Relaxed structures: Sc2FePt

In Sc2FePt, one Fe atom in 8 was replaced by Al or Ni. All runs used one cell of 32 atoms, in which the atoms and the lattice relaxed.

Sc2FePt (Fm-3m), relaxed in PBEsol (our DFT code):
{"group": "Fm-3m", "cell": {"a": 6.326}, "sites": [["Fe", "4a", 0, 0, 0], ["Pt", "4b", 0, 0, 0.5], ["Sc", "8c", 0.25, 0.25, 0.25]]}

Sc2FePt (Fm-3m), relaxed in vdW-DF2 (VASP):
{"group": "Fm-3m", "cell": {"a": 6.542}, "sites": [["Fe", "4a", 0, 0, 0], ["Pt", "4b", 0, 0, 0.5], ["Sc", "8c", 0.25, 0.25, 0.25]]}

Al substituting for Fe in Sc2FePt (Fm-3m), 1 in 8, spin-polarized, relaxed in PBEsol (our DFT code):
{"group": "Fm-3m", "cell": {"a": 12.735}, "sites": [["Al", "4a", 0, 0, 0], ["Fe", "4b", 0, 0, 0.5], ["Fe", "24d", 0, 0.25, 0.25], ["Pt", "8c", 0.25, 0.25, 0.25], ["Pt", "24e", 0, 0, 0.2474], ["Sc", "32f", 0.1238, 0.1238, 0.3762], ["Sc", "32f", 0.1289, 0.1289, 0.1289]]}

Al substituting for Fe in Sc2FePt (Fm-3m), 1 in 8, spin-polarized, relaxed in vdW-DF2 (VASP) (doubtful):
{"group": "Fm-3m", "cell": {"a": 13.182}, "sites": [["Al", "4a", 0, 0, 0], ["Fe", "4b", 0, 0, 0.5], ["Fe", "24d", 0, 0.25, 0.25], ["Pt", "8c", 0.25, 0.25, 0.25], ["Pt", "24e", 0, 0, 0.2469], ["Sc", "32f", 0.1238, 0.1238, 0.3762], ["Sc", "32f", 0.1289, 0.1289, 0.1289]]}

Al substituting for Fe in Sc2FePt (Fm-3m), 1 in 8, spin-polarized, relaxed in r2SCAN (VASP) (doubtful):
{"group": "Fm-3m", "cell": {"a": 12.945}, "sites": [["Al", "4a", 0, 0, 0], ["Fe", "4b", 0, 0, 0.5], ["Fe", "24d", 0, 0.25, 0.25], ["Pt", "8c", 0.25, 0.25, 0.25], ["Pt", "24e", 0, 0, 0.247], ["Sc", "32f", 0.124, 0.124, 0.376], ["Sc", "32f", 0.1288, 0.1288, 0.1288]]}

Ni substituting for Fe in Sc2FePt (Fm-3m), 1 in 8, spin-polarized, relaxed in PBEsol (our DFT code):
{"group": "Fm-3m", "cell": {"a": 12.68}, "sites": [["Fe", "4b", 0, 0, 0.5], ["Fe", "24d", 0, 0.25, 0.25], ["Ni", "4a", 0, 0, 0], ["Pt", "8c", 0.25, 0.25, 0.25], ["Pt", "24e", 0, 0, 0.2499], ["Sc", "32f", 0.1246, 0.1246, 0.3754], ["Sc", "32f", 0.1259, 0.1259, 0.1259]]}

Ni substituting for Fe in Sc2FePt (Fm-3m), 1 in 8, spin-polarized, relaxed in vdW-DF2 (VASP) (doubtful):
{"group": "Fm-3m", "cell": {"a": 13.143}, "sites": [["Fe", "4b", 0, 0, 0.5], ["Fe", "24d", 0, 0.25, 0.25], ["Ni", "4a", 0, 0, 0], ["Pt", "8c", 0.25, 0.25, 0.25], ["Pt", "24e", 0, 0, 0.2497], ["Sc", "32f", 0.1251, 0.1251, 0.3749], ["Sc", "32f", 0.1261, 0.1261, 0.1261]]}

Ni substituting for Fe in Sc2FePt (Fm-3m), 1 in 8, spin-polarized, relaxed in r2SCAN (VASP) (doubtful):
{"group": "Fm-3m", "cell": {"a": 12.893}, "sites": [["Fe", "4b", 0, 0, 0.5], ["Fe", "24d", 0, 0.25, 0.25], ["Ni", "4a", 0, 0, 0], ["Pt", "8c", 0.25, 0.25, 0.25], ["Pt", "24e", 0, 0, 0.2491], ["Sc", "32f", 0.1252, 0.1252, 0.3748], ["Sc", "32f", 0.1258, 0.1258, 0.1258]]}
